Relaxed structures: HgO

In HgO, one Hg atom in 12 was replaced by Al, Ga or Au. All runs used one cell of 24 atoms, in which the atoms and the lattice relaxed.

HgO (P3221), relaxed in rVV10 (our DFT code):
{"group": "P3_221", "cell": {"a": 3.65, "c": 8.872}, "sites": [["Hg", "3a", 0, 0.7537, "1/3"], ["O", "3b", 0, 0.4642, "5/6"]]}

HgO (P3221), relaxed in vdW-DF3-opt1 (Quantum ESPRESSO):
{"group": "P3_221", "cell": {"a": 3.605, "c": 8.77}, "sites": [["Hg", "3a", 0, 0.2393, "1/3"], ["O", "3b", 0, 0.5419, "5/6"]]}

HgO (P3221), relaxed in r2SCAN+D3(BJ)-ATM (our DFT code):
{"group": "P3_221", "cell": {"a": 3.601, "c": 8.783}, "sites": [["Hg", "3a", 0, 0.7645, "1/3"], ["O", "3b", 0, 0.4532, "5/6"]]}

HgO (P3221), relaxed in HSE06+D3(BJ) (our DFT code):
{"group": "P3_221", "cell": {"a": 3.596, "c": 8.741}, "sites": [["Hg", "3a", 0, 0.2327, "1/3"], ["O", "3b", 0, 0.5528, "5/6"]]}

HgO (P3221), relaxed in vdW-DF-cx (SIESTA):
{"group": "P3_221", "cell": {"a": 3.5, "c": 8.493}, "sites": [["Hg", "3b", 0, 0.3012, "5/6"], ["O", "3a", 0, 0.4638, "1/3"]]}

Al substituting for Hg in HgO (P3221), 1 in 12, relaxed in r2SCAN+D3(BJ) (our DFT code):
24
Lattice="7.2903 0 0 -3.6451 5.9453 -0.1077 0 -0.151 8.6335" pbc="T T T"
Hg -0.309 5.089 -0.086
Hg 4.978 2.314 0.046
O 0.11 2.809 1.305
O 2.096 -0.025 1.439
O 5.655 -0.025 1.439
O 3.755 3.086 1.465
Hg 1.332 3.581 2.724
Hg 3.336 0.806 2.857
Hg 6.81 0.63 3.009
Hg -2.394 3.958 2.965
O 2.518 4.296 4.193
O 4.584 1.511 4.338
O -1.293 4.775 4.58
O 0.586 1.105 4.699
Hg 2.948 2.8 5.714
Hg -0.698 2.944 5.69
Al 1.348 -0.101 5.756
Hg 4.859 -0.101 5.756
O 4.232 4.639 6.704
O 2.352 0.969 6.823
O 0.939 4.233 7.065
O 6.163 1.448 7.211
Hg 1.251 1.786 8.439
Hg 3.165 5.114 8.395

Al substituting for Hg in HgO (P3221), 1 in 12, relaxed in rVV10 (our DFT code):
24
Lattice="7.4492 0 0 -3.7246 6.0505 -0.0711 0 -0.0987 8.7347" pbc="T T T"
Hg -0.329 5.156 -0.047
Hg 5.076 2.348 0.05
O 0.095 2.848 1.366
O 2.125 -0.016 1.456
O 5.744 -0.016 1.456
O 3.819 3.17 1.474
Hg 1.351 3.669 2.79
Hg 3.396 0.862 2.888
Hg 6.945 0.676 3.041
Hg -2.457 4.07 3.01
O 2.561 4.422 4.274
O 4.683 1.602 4.383
O -1.32 4.916 4.66
O 0.612 1.16 4.761
Hg -0.642 3.027 5.75
Al 1.391 -0.066 5.823
Hg 4.989 -0.066 5.823
Hg 3.083 2.892 5.825
O 4.337 4.759 6.814
O 2.404 1.003 6.915
O 0.958 4.317 7.193
O 6.286 1.497 7.301
Hg 3.22 5.243 8.534
Hg 1.268 1.849 8.565

Al substituting for Hg in HgO (P3221), 1 in 12, relaxed in r2SCAN+D3(BJ)-ATM (our DFT code):
24
Lattice="7.3304 0 0 -3.6652 5.9517 -0.114 0 -0.1599 8.6581" pbc="T T T"
Hg -0.298 5.102 -0.093
Hg 5.017 2.322 0.051
O 0.131 2.814 1.297
O 2.13 -0.027 1.443
O 5.705 -0.027 1.443
O 3.797 3.085 1.475
Hg 1.352 3.577 2.721
Hg 3.367 0.796 2.865
Hg 6.85 0.62 3.021
Hg -2.403 3.959 2.975
O 2.53 4.289 4.197
O 4.606 1.496 4.355
O -1.316 4.772 4.597
O 0.575 1.097 4.716
Hg 2.942 2.795 5.717
Hg -0.724 2.944 5.713
Al 1.34 -0.107 5.772
Hg 4.872 -0.107 5.772
O 4.24 4.642 6.715
O 2.349 0.967 6.834
O 0.94 4.242 7.075
O 6.195 1.449 7.233
Hg 3.184 5.119 8.409
Hg 1.262 1.779 8.455

Al substituting for Hg in HgO (P3221), 1 in 12, relaxed in HSE06+D3(BJ) (our DFT code):
24
Lattice="7.2887 0 0 -3.6443 5.918 -0.108 0 -0.1516 8.5885" pbc="T T T"
Hg -0.327 5.071 -0.089
Hg 4.976 2.309 0.048
O 0.136 2.789 1.289
O 2.099 -0.025 1.431
O 5.654 -0.025 1.431
O 3.78 3.079 1.465
Hg 1.332 3.558 2.707
Hg 3.318 0.796 2.844
Hg 6.794 0.611 2.994
Hg -2.394 3.922 2.968
O 2.474 4.275 4.182
O 4.55 1.507 4.308
O -1.311 4.733 4.557
O 0.575 1.086 4.662
Al 1.354 -0.101 5.726
Hg 4.89 -0.101 5.726
Hg 3.038 2.799 5.692
Hg -0.606 2.917 5.651
O 4.22 4.63 6.681
O 2.334 0.983 6.786
O 0.905 4.209 7.036
O 6.119 1.441 7.162
Hg 3.149 5.105 8.349
Hg 1.25 1.794 8.375

Al substituting for Hg in HgO (P3221), 1 in 12, relaxed in vdW-DF-cx (SIESTA):
24
Lattice="6.9423 0 0 -3.4711 5.9373 0.0081 0 0.0135 8.421" pbc="T T T"
Hg 4.593 2.075 0.038
O 3.071 2.97 1.212
O 1.584 0.002 1.404
O 5.002 0.002 1.404
O -0.4 2.972 1.603
Hg 2.963 1.003 2.828
Hg 1.122 3.867 2.777
Hg 4.596 3.978 2.826
Hg 6.426 0.843 2.88
O 4.507 1.874 4.146
O 2.593 4.544 4.147
O 0.882 1.313 4.532
O -0.863 4.974 4.475
Hg -0.511 3.02 5.542
Al 1.543 0.009 5.614
Hg 4.778 0.009 5.614
Hg 2.96 2.935 5.695
O -2.589 4.642 6.704
O 2.608 0.981 6.761
O 6.064 1.411 7.089
O 1.036 4.082 7.09
Hg 1.125 1.978 8.41
Hg -0.508 4.952 8.408
Hg 2.955 5.112 8.356

Ga substituting for Hg in HgO (P3221), 1 in 12, relaxed in r2SCAN+D3(BJ) (our DFT code):
24
Lattice="7.2643 0 0 -3.6322 5.9858 -0.1165 0 -0.1636 8.6473" pbc="T T T"
Hg -0.33 5.134 -0.096
Hg 4.98 2.286 0.026
O 0.108 2.864 1.336
O 2.061 -0.027 1.441
O 5.625 -0.027 1.441
O 3.74 3.067 1.43
Hg 1.347 3.646 2.74
Hg 3.302 0.797 2.862
Hg -2.374 3.946 2.923
Hg 6.791 0.659 2.991
O 2.568 4.346 4.202
O 4.553 1.483 4.347
O -1.257 4.736 4.541
O 0.634 1.19 4.641
Hg 2.858 2.819 5.691
Hg -0.774 2.949 5.722
Ga 1.312 -0.109 5.765
Hg 4.795 -0.109 5.765
O 4.266 4.577 6.772
O 2.375 1.032 6.873
O 0.921 4.285 7.066
O 6.2 1.422 7.212
Hg 3.159 5.109 8.423
Hg 1.258 1.822 8.491

Ga substituting for Hg in HgO (P3221), 1 in 12, relaxed in rVV10 (our DFT code):
24
Lattice="7.4097 0 0 -3.7048 6.0989 -0.0909 0 -0.1276 8.7571" pbc="T T T"
Hg -0.352 5.208 -0.068
Hg 5.065 2.314 0.029
O 0.087 2.913 1.389
O 3.792 3.143 1.439
O 2.08 -0.021 1.46
O 5.708 -0.021 1.46
Hg 1.36 3.742 2.799
Hg 3.352 0.849 2.897
Hg 6.916 0.706 3.025
Hg -2.433 4.054 2.961
O 2.61 4.476 4.275
O 4.642 1.565 4.4
O -1.266 4.866 4.605
O 0.667 1.253 4.699
Ga 1.354 -0.085 5.838
Hg 4.911 -0.085 5.838
Hg 2.972 2.905 5.793
Hg -0.733 3.023 5.792
O 4.372 4.675 6.886
O 2.439 1.063 6.981
O 0.937 4.363 7.186
O 6.315 1.453 7.311
Hg 1.272 1.875 8.624
Hg 3.211 5.223 8.56

Ga substituting for Hg in HgO (P3221), 1 in 12, relaxed in vdW-DF3-opt1 (Quantum ESPRESSO):
24
Lattice="7.3046 0 0 -3.6523 6.0132 -0.1141 0 -0.1607 8.6637" pbc="T T T"
Hg -0.334 5.16 -0.093
Hg 5.011 2.289 0.025
O 0.106 2.883 1.346
O 2.065 -0.027 1.444
O 5.662 -0.027 1.444
O 3.758 3.077 1.428
Hg 1.358 3.671 2.749
Hg 3.318 0.8 2.867
Hg -2.391 3.968 2.923
Hg 6.834 0.669 2.995
O 2.592 4.372 4.214
O 4.584 1.485 4.352
O -1.261 4.757 4.545
O 0.647 1.217 4.644
Hg 2.858 2.826 5.695
Hg -0.794 2.973 5.743
Ga 1.306 -0.107 5.776
Hg 4.807 -0.107 5.776
O 4.299 4.582 6.794
O 2.392 1.042 6.893
O 0.932 4.314 7.086
O 6.244 1.427 7.224
Hg 3.182 5.13 8.442
Hg 1.262 1.831 8.515

Ga substituting for Hg in HgO (P3221), 1 in 12, relaxed in r2SCAN+D3(BJ)-ATM (our DFT code):
24
Lattice="7.3085 0 0 -3.6543 5.9926 -0.1198 0 -0.1682 8.6714" pbc="T T T"
Hg -0.32 5.149 -0.1
Hg 5.023 2.297 0.032
O 0.13 2.869 1.329
O 2.096 -0.028 1.445
O 5.678 -0.028 1.445
O 3.784 3.068 1.441
Hg 1.369 3.64 2.738
Hg 3.334 0.787 2.871
Hg -2.385 3.949 2.936
Hg 6.835 0.651 3.003
O 2.581 4.338 4.206
O 4.579 1.469 4.362
O -1.281 4.736 4.56
O 0.621 1.185 4.658
Hg 2.852 2.815 5.696
Hg -0.802 2.953 5.746
Ga 1.306 -0.112 5.781
Hg 4.81 -0.112 5.781
O 4.275 4.584 6.784
O 2.374 1.033 6.882
O 0.924 4.299 7.08
O 6.236 1.431 7.236
Hg 3.181 5.117 8.439
Hg 1.269 1.819 8.506

Ga substituting for Hg in HgO (P3221), 1 in 12, relaxed in HSE06+D3(BJ) (our DFT code):
24
Lattice="7.2638 0 0 -3.6319 5.9615 -0.1131 0 -0.1589 8.6036" pbc="T T T"
Hg -0.34 5.119 -0.096
Hg 4.981 2.284 0.028
O 0.133 2.847 1.326
O 2.074 -0.026 1.434
O 5.63 -0.026 1.434
O 3.765 3.061 1.429
Hg 1.349 3.624 2.727
Hg 3.292 0.79 2.851
Hg -2.377 3.921 2.922
Hg 6.779 0.647 2.977
O 2.534 4.331 4.186
O 4.522 1.479 4.326
O -1.274 4.703 4.516
O 0.616 1.179 4.611
Ga 1.322 -0.106 5.736
Hg 4.813 -0.106 5.736
Hg 2.93 2.823 5.676
Hg -0.702 2.926 5.682
O 4.247 4.571 6.748
O 2.358 1.046 6.842
O 0.89 4.271 7.032
O 6.166 1.419 7.173
Hg 1.255 1.829 8.437
Hg 3.147 5.103 8.381

Ga substituting for Hg in HgO (P3221), 1 in 12, relaxed in vdW-DF-cx (SIESTA):
24
Lattice="6.9607 0 0 -3.4803 5.9613 -0.0007 0 0.0002 8.435" pbc="T T T"
Hg 4.634 2.073 0.022
O 3.144 2.988 1.232
O 1.575 0 1.406
O 4.998 0 1.406
O -0.336 2.973 1.579
Hg 2.964 0.994 2.819
Hg 1.153 3.888 2.789
Hg 4.626 3.971 2.817
Hg 6.429 0.853 2.863
O 4.5 1.833 4.167
O 2.627 4.585 4.156
O -0.877 4.938 4.433
O 0.899 1.391 4.47
Ga 1.465 0 5.623
Hg 4.751 0 5.623
Hg -0.539 3.013 5.561
Hg 2.941 2.948 5.685
O 2.603 1.023 6.813
O -2.581 4.571 6.776
O 6.108 1.377 7.09
O 1.02 4.129 7.079
Hg 1.146 1.99 8.429
Hg -0.516 4.968 8.427
Hg 2.949 5.108 8.383

Au substituting for Hg in HgO (P3221), 1 in 12, spin-polarized, relaxed in r2SCAN+D3(BJ) (our DFT code) (doubtful):
24
Lattice="7.1183 0 0 -3.5591 6.193 -0.0201 0 -0.0273 8.7129" pbc="T T T"
Hg 4.879 2.337 0.013
O 0.094 3.109 1.43
O 1.959 -0.005 1.452
O 5.552 -0.005 1.452
O 3.653 3.075 1.455
Hg -0.367 0.727 2.937
Hg 3.164 0.742 2.917
Hg 1.32 3.847 2.871
Hg 4.841 3.864 2.914
O 2.573 4.517 4.328
O 0.888 1.422 4.378
O 4.417 1.434 4.37
O -1.1 4.582 4.422
Au 0.971 -0.018 5.809
Hg 4.475 -0.018 5.809
Hg -0.955 3.085 5.823
Hg 2.605 3.072 5.774
O 2.459 1.575 7.175
O -2.672 4.735 7.219
O 0.858 4.722 7.227
O 6.133 1.64 7.269
Hg 1.282 2.293 8.683
Hg -0.395 5.415 8.68
Hg 3.193 5.43 8.66

Au substituting for Hg in HgO (P3221), 1 in 12, spin-polarized, relaxed in rVV10 (our DFT code):
24
Lattice="7.2471 0 0 -3.6236 6.3023 -0.0249 0 -0.0341 8.8266" pbc="T T T"
Hg 4.964 2.353 0.001
O 1.956 -0.006 1.471
O 5.614 -0.006 1.471
O 3.701 3.127 1.46
O 0.078 3.164 1.458
Hg 1.34 3.938 2.916
Hg 4.925 3.953 2.938
Hg -0.4 0.765 2.975
Hg 3.197 0.78 2.954
O 0.898 1.462 4.445
O 4.503 1.478 4.426
O 2.649 4.613 4.388
O -1.09 4.68 4.466
Au 0.978 -0.023 5.884
Hg 4.578 -0.023 5.884
Hg -0.921 3.134 5.884
Hg 2.703 3.122 5.86
O 2.533 1.577 7.278
O -2.726 4.795 7.299
O 0.879 4.779 7.318
O 6.273 1.644 7.356
Hg 1.302 2.303 8.806
Hg -0.427 5.477 8.79
Hg 3.223 5.492 8.769

Au substituting for Hg in HgO (P3221), 1 in 12, spin-polarized, relaxed in r2SCAN+D3(BJ)-ATM (our DFT code):
24
Lattice="7.1469 0 0 -3.5734 6.2152 -0.0237 0 -0.0323 8.7341" pbc="T T T"
Hg 4.905 2.353 0.01
O 0.106 3.123 1.432
O 1.98 -0.005 1.456
O 5.588 -0.005 1.456
O 3.68 3.082 1.456
Hg -0.361 0.72 2.943
Hg 3.183 0.736 2.924
Hg 1.332 3.851 2.878
Hg 4.859 3.871 2.92
O 2.582 4.516 4.338
O 0.889 1.412 4.386
O 4.431 1.426 4.381
O -1.121 4.591 4.434
Au 0.971 -0.022 5.823
Hg 4.486 -0.022 5.823
Hg -0.972 3.098 5.835
Hg 2.602 3.074 5.787
O 2.453 1.581 7.188
O 0.858 4.746 7.24
O -2.684 4.76 7.236
O 6.155 1.656 7.284
Hg 1.286 2.301 8.702
Hg -0.391 5.437 8.698
Hg 3.212 5.452 8.679

Au substituting for Hg in HgO (P3221), 1 in 12, spin-polarized, relaxed in HSE06+D3(BJ) (our DFT code):
24
Lattice="7.1358 0 0 -3.5679 6.191 -0.0313 0 -0.0431 8.6876" pbc="T T T"
Hg 4.906 2.348 0.013
O 1.995 -0.007 1.448
O 5.597 -0.007 1.448
O 0.13 3.108 1.416
O 3.697 3.069 1.448
Hg -0.356 0.708 2.926
Hg 3.183 0.723 2.907
Hg 1.338 3.829 2.852
Hg 4.855 3.849 2.908
O 2.565 4.481 4.311
O 0.887 1.385 4.357
O 4.418 1.399 4.357
O -1.142 4.563 4.42
Hg 2.577 3.051 5.744
Au 0.976 -0.029 5.792
Hg 4.473 -0.029 5.792
Hg -0.991 3.083 5.808
O 2.426 1.571 7.132
O 6.133 1.653 7.242
O -2.681 4.749 7.195
O 0.85 4.735 7.196
Hg 1.287 2.284 8.644
Hg -0.385 5.411 8.645
Hg 3.212 5.425 8.626

Au substituting for Hg in HgO (P3221), 1 in 12, spin-polarized, relaxed in vdW-DF-cx (SIESTA) (doubtful):
24
Lattice="6.9502 0 0 -3.4751 6.0461 0.01 0 0.0149 8.4635" pbc="T T T"
Hg 4.66 2.1 0.026
O 1.613 0.002 1.411
O 5.112 0.002 1.411
O -0.181 2.997 1.426
O 3.294 3.055 1.405
Hg 2.957 0.925 2.835
Hg 1.185 3.951 2.805
Hg 4.654 3.971 2.837
Hg -0.499 0.91 2.865
O 4.436 1.664 4.228
O 2.652 4.674 4.225
O 0.982 1.606 4.306
O -0.816 4.69 4.257
Au 1.027 0.01 5.642
Hg 4.535 0.01 5.642
Hg 2.812 3.035 5.644
Hg -0.663 3.031 5.651
O 2.659 1.376 7.037
O -2.493 4.46 6.989
O 6.128 1.392 7.069
O 0.961 4.402 7.067
Hg 2.976 5.156 8.43
Hg 1.179 2.095 8.458
Hg -0.519 5.141 8.46
